Relaxed structures: MgCdSSe

Films of MgCdSSe with (11-20) faces were cut to different thicknesses. Each has the bulk's composition, and bare surfaces. Indices refer to the conventional cell of the ordered crystal (P3m1). The in-plane lattice was held at the bulk's, and all atoms relaxed.

MgCdSSe (P3m1), relaxed in HSE06:
{"group": "P3m1", "cell": {"a": 4.198, "c": 13.576}, "sites": [["Cd", "1a", 0, 0, 0.2447], ["Cd", "1c", "2/3", "1/3", 0.9964], ["Mg", "1a", 0, 0, 0.7557], ["Mg", "1c", "2/3", "1/3", 0.5028], ["S", "1a", 0, 0, 0.9362], ["S", "1c", "2/3", "1/3", 0.1844], ["Se", "1a", 0, 0, 0.4408], ["Se", "1c", "2/3", "1/3", 0.6929]]}

MgCdSSe (P3m1), relaxed in PBEsol:
{"group": "P3m1", "cell": {"a": 4.168, "c": 13.492}, "sites": [["Cd", "1a", 0, 0, 0.2437], ["Cd", "1c", "2/3", "1/3", 0.9972], ["Mg", "1a", 0, 0, 0.7567], ["Mg", "1c", "2/3", "1/3", 0.502], ["S", "1a", 0, 0, 0.9381], ["S", "1c", "2/3", "1/3", 0.1846], ["Se", "1a", 0, 0, 0.439], ["Se", "1c", "2/3", "1/3", 0.6927]]}

MgCdSSe (P3m1), relaxed in r2SCAN+rVV10:
{"group": "P3m1", "cell": {"a": 4.175, "c": 13.512}, "sites": [["Cd", "1a", 0, 0, 0.2447], ["Cd", "1c", "2/3", "1/3", 0.9967], ["Mg", "1a", 0, 0, 0.7557], ["Mg", "1c", "2/3", "1/3", 0.5027], ["S", "1a", 0, 0, 0.9364], ["S", "1c", "2/3", "1/3", 0.1845], ["Se", "1a", 0, 0, 0.4406], ["Se", "1c", "2/3", "1/3", 0.6928]]}

The (11-20) surface of MgCdSSe (P3m1), 4.2 Å film, relaxed in HSE06:
16
Lattice="13.5767 0 0 0 7.2703 0 0 0 15.0857" pbc="T T F"
Se 7.689 3.525 6.276
Se 4.339 6.205 6.327
S 1.029 3.625 6.4
S 11.174 6.041 6.384
Cd 10.074 3.965 7.142
Mg 3.232 4.112 7.131
Cd 13.49 5.697 7.143
Mg 6.62 5.606 7.164
Cd 10.074 0.33 7.944
Mg 6.62 1.97 7.922
Cd 13.49 2.062 7.943
Mg 3.232 0.477 7.955
S 11.174 2.405 8.702
S 1.029 7.26 8.685
Se 4.339 2.57 8.758
Se 7.689 7.16 8.81

The (11-20) surface of MgCdSSe (P3m1), 4.2 Å film, relaxed in PBEsol:
16
Lattice="13.4917 0 0 0 7.2196 0 0 0 15.0857" pbc="T T F"
Se 7.654 3.483 6.238
Se 4.334 6.214 6.309
S 1.015 3.608 6.394
S 11.099 5.962 6.38
Cd 10.005 3.903 7.16
Mg 3.205 4.144 7.157
Mg 6.58 5.533 7.204
Cd 13.394 5.657 7.171
Cd 10.005 0.294 7.926
Mg 3.205 0.534 7.929
Mg 6.58 1.923 7.882
Cd 13.394 2.047 7.914
S 11.099 2.352 8.705
S 1.015 7.218 8.692
Se 4.334 2.604 8.777
Se 7.654 7.093 8.848

The (11-20) surface of MgCdSSe (P3m1), 4.2 Å film, relaxed in r2SCAN:
16
Lattice="13.5635 0 0 0 7.2617 0 0 0 15.0857" pbc="T T F"
Se 7.692 3.516 6.283
Se 4.331 6.196 6.331
S 1.02 3.608 6.386
S 11.166 6.048 6.362
Mg 3.221 4.104 7.129
Cd 13.472 5.68 7.148
Cd 10.072 3.978 7.156
Mg 6.617 5.599 7.156
Cd 10.072 0.347 7.93
Mg 6.617 1.968 7.93
Cd 13.472 2.049 7.938
Mg 3.221 0.473 7.956
S 11.166 2.417 8.723
S 1.02 7.239 8.7
Se 4.331 2.565 8.754
Se 7.692 7.147 8.803

The (11-20) surface of MgCdSSe (P3m1), 6.3 Å film, relaxed in HSE06:
24
Lattice="13.5767 0 0 0 7.2703 0 0 0 17.1714" pbc="T T F"
Se 7.602 3.48 6.342
S 0.924 3.508 6.404
Se 4.197 6.191 6.351
S 11.116 6.201 6.406
Mg 3.211 3.952 6.806
Mg 6.594 5.72 6.813
Cd 13.474 5.687 6.849
Cd 10.048 4.03 6.858
Cd 10.417 0.047 8.586
Cd 0.189 2.417 8.586
Mg 6.905 2.417 8.586
Se 4.277 2.461 8.586
S 11.15 2.512 8.586
S 0.96 7.217 8.586
Mg 3.453 7.244 8.586
Se 7.682 7.202 8.586
Cd 10.048 4.03 10.313
Cd 13.474 5.687 10.323
Mg 3.211 3.952 10.365
Mg 6.594 5.72 10.358
S 0.924 3.508 10.767
Se 7.602 3.48 10.829
Se 4.197 6.191 10.82
S 11.116 6.201 10.765

The (11-20) surface of MgCdSSe (P3m1), 6.3 Å film, relaxed in PBEsol:
24
Lattice="13.4917 0 0 0 7.2196 0 0 0 17.1714" pbc="T T F"
Se 7.573 3.43 6.327
Se 4.165 6.176 6.333
S 0.892 3.464 6.404
S 11.047 6.17 6.413
Mg 3.176 3.944 6.821
Mg 6.552 5.662 6.822
Cd 9.979 4.025 6.91
Cd 13.373 5.622 6.907
Cd 10.36 0.037 8.586
Cd 0.184 2.408 8.586
Mg 6.894 2.405 8.586
Se 4.269 2.459 8.586
S 11.085 2.484 8.586
Se 7.655 7.142 8.586
S 0.953 7.177 8.586
Mg 3.449 7.196 8.586
Mg 3.176 3.944 10.35
Cd 9.979 4.025 10.261
Cd 13.373 5.622 10.265
Mg 6.552 5.662 10.349
Se 7.573 3.43 10.844
S 0.892 3.464 10.768
Se 4.165 6.176 10.839
S 11.047 6.17 10.758

The (11-20) surface of MgCdSSe (P3m1), 6.3 Å film, relaxed in r2SCAN:
24
Lattice="13.5635 0 0 0 7.2617 0 0 0 17.1714" pbc="T T F"
Se 7.594 3.477 6.345
S 0.921 3.489 6.395
Se 4.191 6.183 6.353
S 11.105 6.208 6.398
Mg 3.209 3.941 6.801
Mg 6.591 5.72 6.808
Cd 10.033 4.043 6.878
Cd 13.454 5.662 6.867
Cd 10.415 0.049 8.586
Cd 0.192 2.414 8.586
Mg 6.898 2.411 8.586
Se 4.272 2.455 8.586
S 11.147 2.513 8.586
S 0.959 7.208 8.586
Mg 3.448 7.236 8.586
Se 7.682 7.193 8.586
Cd 10.033 4.043 10.293
Cd 13.454 5.662 10.305
Mg 3.209 3.941 10.371
Mg 6.591 5.72 10.364
S 0.921 3.489 10.776
Se 7.594 3.477 10.826
Se 4.191 6.183 10.818
S 11.105 6.208 10.773

The (11-20) surface of MgCdSSe (P3m1), 8.3 Å film, relaxed in HSE06:
32
Lattice="13.5767 0 0 0 7.2703 0 0 0 19.257" pbc="T T F"
Se 7.592 3.514 6.291
Se 4.192 6.176 6.3
S 0.917 3.549 6.369
S 11.103 6.142 6.385
Mg 3.173 3.991 6.915
Mg 6.551 5.696 6.928
Cd 10.007 4.015 6.977
Cd 13.44 5.681 6.972
Mg 3.41 0.014 8.446
Cd 0.137 2.393 8.447
Mg 6.85 2.399 8.448
Cd 10.35 0.046 8.463
Se 4.252 2.46 8.632
S 11.138 2.474 8.627
S 0.945 7.235 8.637
Se 7.659 7.225 8.632
S 0.945 3.599 10.62
Se 7.659 3.589 10.625
Se 4.252 6.095 10.625
S 11.138 6.109 10.63
Mg 3.41 3.65 10.811
Cd 10.35 3.681 10.794
Cd 0.137 6.028 10.81
Mg 6.85 6.034 10.809
Mg 3.173 0.355 12.342
Cd 10.007 0.38 12.28
Cd 13.44 2.046 12.286
Mg 6.551 2.061 12.329
S 11.103 2.507 12.872
S 0.917 7.184 12.888
Se 4.192 2.541 12.957
Se 7.592 7.149 12.966

The (11-20) surface of MgCdSSe (P3m1), 8.3 Å film, relaxed in PBEsol:
32
Lattice="13.4917 0 0 0 7.2196 0 0 0 19.257" pbc="T T F"
Se 7.564 3.475 6.274
Se 4.16 6.154 6.282
S 0.883 3.511 6.379
S 11.035 6.102 6.409
Mg 3.13 3.989 6.957
Cd 9.934 4.006 7.04
Mg 6.502 5.634 6.96
Cd 13.338 5.616 7.049
Mg 3.398 0.024 8.439
Mg 6.833 2.381 8.439
Cd 10.296 0.036 8.482
Cd 0.13 2.381 8.459
S 11.071 2.446 8.638
Se 4.242 2.456 8.648
Se 7.633 7.166 8.645
S 0.934 7.192 8.656
S 0.934 3.582 10.601
Se 7.633 3.556 10.612
Se 4.242 6.066 10.609
S 11.071 6.056 10.619
Mg 3.398 3.634 10.818
Cd 10.296 3.645 10.775
Cd 0.13 5.991 10.798
Mg 6.833 5.99 10.818
Cd 9.934 0.396 12.217
Cd 13.338 2.006 12.208
Mg 3.13 0.379 12.3
Mg 6.502 2.024 12.297
S 11.035 2.493 12.848
S 0.883 7.121 12.878
Se 4.16 2.544 12.975
Se 7.564 7.084 12.983

The (11-20) surface of MgCdSSe (P3m1), 8.3 Å film, relaxed in r2SCAN:
32
Lattice="13.5635 0 0 0 7.2617 0 0 0 19.257" pbc="T T F"
Se 7.588 3.51 6.298
Se 4.184 6.169 6.305
S 0.909 3.533 6.359
S 11.095 6.146 6.376
Mg 3.167 3.98 6.909
Mg 6.547 5.695 6.917
Cd 9.994 4.029 7.004
Cd 13.42 5.657 6.999
Cd 0.137 2.39 8.446
Mg 3.41 0.014 8.451
Cd 10.343 0.047 8.461
Mg 6.845 2.395 8.453
Se 4.249 2.457 8.629
S 11.13 2.473 8.636
S 0.947 7.226 8.645
Se 7.654 7.214 8.629
S 0.947 3.595 10.612
Se 7.654 3.583 10.628
Se 4.249 6.088 10.628
S 11.13 6.104 10.622
Mg 3.41 3.645 10.806
Cd 10.343 3.678 10.796
Cd 0.137 6.02 10.811
Mg 6.845 6.025 10.804
Mg 3.167 0.349 12.348
Cd 9.994 0.398 12.253
Cd 13.42 2.027 12.258
Mg 6.547 2.064 12.34
S 11.095 2.515 12.881
S 0.909 7.164 12.898
Se 4.184 2.538 12.952
Se 7.588 7.14 12.959

The (11-20) surface of MgCdSSe (P3m1), 10.4 Å film, relaxed in HSE06:
40
Lattice="13.5767 0 0 0 7.2703 0 0 0 21.3427" pbc="T T F"
Se 7.567 3.497 6.305
Se 4.164 6.184 6.306
S 0.885 3.534 6.388
S 11.073 6.161 6.406
Mg 3.154 3.984 6.859
Cd 9.986 4.02 6.939
Mg 6.535 5.699 6.866
Cd 13.415 5.679 6.928
Cd 10.34 0.028 8.529
Cd 0.133 2.415 8.511
Mg 6.843 2.415 8.497
Mg 3.409 7.266 8.488
Se 4.244 2.445 8.556
S 11.129 2.461 8.573
S 0.941 7.249 8.572
Se 7.648 7.237 8.554
S 0.924 3.608 10.671
Mg 3.384 3.633 10.671
Se 7.644 3.604 10.671
Cd 10.327 3.66 10.671
Cd 0.128 6.051 10.671
Se 4.221 6.081 10.671
Mg 6.813 6.051 10.671
S 11.135 6.097 10.671
Cd 10.34 0.028 12.814
Cd 0.133 2.415 12.832
Se 4.244 2.445 12.787
Mg 6.843 2.415 12.846
S 11.129 2.461 12.77
S 0.941 7.249 12.771
Se 7.648 7.237 12.789
Mg 3.409 7.266 12.855
Cd 9.986 4.02 14.404
Cd 13.415 5.679 14.415
Mg 3.154 3.984 14.484
Mg 6.535 5.699 14.477
S 11.073 6.161 14.937
S 0.885 3.534 14.955
Se 7.567 3.497 15.038
Se 4.164 6.184 15.037

The (11-20) surface of MgCdSSe (P3m1), 10.4 Å film, relaxed in PBEsol:
40
Lattice="13.4917 0 0 0 7.2196 0 0 0 21.3427" pbc="T T F"
Se 7.54 3.451 6.297
Se 4.127 6.165 6.294
S 0.844 3.493 6.409
S 11.001 6.125 6.44
Mg 3.107 3.98 6.894
Mg 6.484 5.635 6.891
Cd 9.912 4.014 7.015
Cd 13.309 5.613 7.016
Mg 3.395 0 8.492
Cd 0.123 2.402 8.537
Mg 6.827 2.399 8.5
Cd 10.285 0.022 8.556
Se 4.234 2.439 8.56
S 11.06 2.436 8.596
S 0.928 7.208 8.595
Se 7.621 7.178 8.557
S 0.908 3.584 10.671
Mg 3.368 3.606 10.671
Se 7.619 3.575 10.671
Cd 10.275 3.636 10.671
Cd 0.13 6.01 10.671
Se 4.2 6.046 10.671
Mg 6.785 6.01 10.671
S 11.075 6.051 10.671
S 11.06 2.436 12.747
S 0.928 7.208 12.748
Cd 10.285 0.022 12.787
Cd 0.123 2.402 12.806
Se 4.234 2.439 12.783
Mg 6.827 2.399 12.843
Se 7.621 7.178 12.786
Mg 3.395 0 12.85
Cd 9.912 4.014 14.328
Cd 13.309 5.613 14.327
Mg 3.107 3.98 14.448
Mg 6.484 5.635 14.452
S 0.844 3.493 14.934
S 11.001 6.125 14.903
Se 7.54 3.451 15.046
Se 4.127 6.165 15.049

The (11-20) surface of MgCdSSe (P3m1), 10.4 Å film, relaxed in r2SCAN:
40
Lattice="13.5635 0 0 0 7.2617 0 0 0 21.3427" pbc="T T F"
Se 7.561 3.494 6.31
Se 4.157 6.176 6.311
S 0.879 3.517 6.382
S 11.063 6.167 6.401
Mg 3.148 3.974 6.856
Mg 6.53 5.698 6.86
Cd 9.97 4.034 6.964
Cd 13.393 5.654 6.954
Cd 10.334 0.03 8.532
Cd 0.134 2.412 8.516
Mg 6.837 2.409 8.499
Mg 3.407 7.258 8.492
Se 4.241 2.442 8.557
S 11.122 2.46 8.576
S 0.941 7.241 8.576
Se 7.643 7.226 8.554
S 0.927 3.604 10.671
Mg 3.386 3.63 10.671
Se 7.636 3.597 10.671
Cd 10.315 3.656 10.671
Cd 0.126 6.043 10.671
Mg 6.81 6.042 10.671
Se 4.22 6.075 10.671
S 11.124 6.091 10.671
Cd 10.334 0.03 12.811
Cd 0.134 2.412 12.827
Se 4.241 2.442 12.785
Mg 6.837 2.409 12.844
S 11.122 2.46 12.766
S 0.941 7.241 12.766
Se 7.643 7.226 12.789
Mg 3.407 7.258 12.851
Cd 9.97 4.034 14.378
Cd 13.393 5.654 14.388
Mg 3.148 3.974 14.487
Mg 6.53 5.698 14.483
S 11.063 6.167 14.942
S 0.879 3.517 14.961
Se 7.561 3.494 15.033
Se 4.157 6.176 15.032

The (11-20) surface of MgCdSSe (P3m1), 10.4 Å film, relaxed in r2SCAN+rVV10:
40
Lattice="13.5122 0 0 0 7.2321 0 0 0 21.3427" pbc="T T F"
Se 7.534 3.468 6.312
Se 4.135 6.161 6.31
S 0.866 3.49 6.384
S 11.018 6.156 6.406
Mg 3.132 3.957 6.855
Mg 6.505 5.672 6.859
Cd 9.931 4.028 6.982
Cd 13.337 5.624 6.972
Cd 10.297 0.034 8.541
Cd 0.136 2.401 8.525
Mg 6.815 2.396 8.503
Mg 3.398 7.229 8.496
Se 4.226 2.437 8.562
S 11.083 2.455 8.584
S 0.939 7.209 8.584
Se 7.618 7.19 8.559
S 0.922 3.587 10.671
Mg 3.375 3.616 10.671
Se 7.61 3.576 10.671
Cd 10.279 3.644 10.671
Cd 0.127 6.018 10.671
Mg 6.787 6.014 10.671
Se 4.205 6.055 10.671
S 11.083 6.07 10.671
Cd 10.297 0.034 12.802
Cd 0.136 2.401 12.818
Se 4.226 2.437 12.781
Mg 6.815 2.396 12.84
S 11.083 2.455 12.759
S 0.939 7.209 12.759
Mg 3.398 7.229 12.847
Se 7.618 7.19 12.784
Cd 9.931 4.028 14.361
Cd 13.337 5.624 14.371
Mg 3.132 3.957 14.488
Mg 6.505 5.672 14.484
S 11.018 6.156 14.936
S 0.866 3.49 14.959
Se 7.534 3.468 15.03
Se 4.135 6.161 15.033
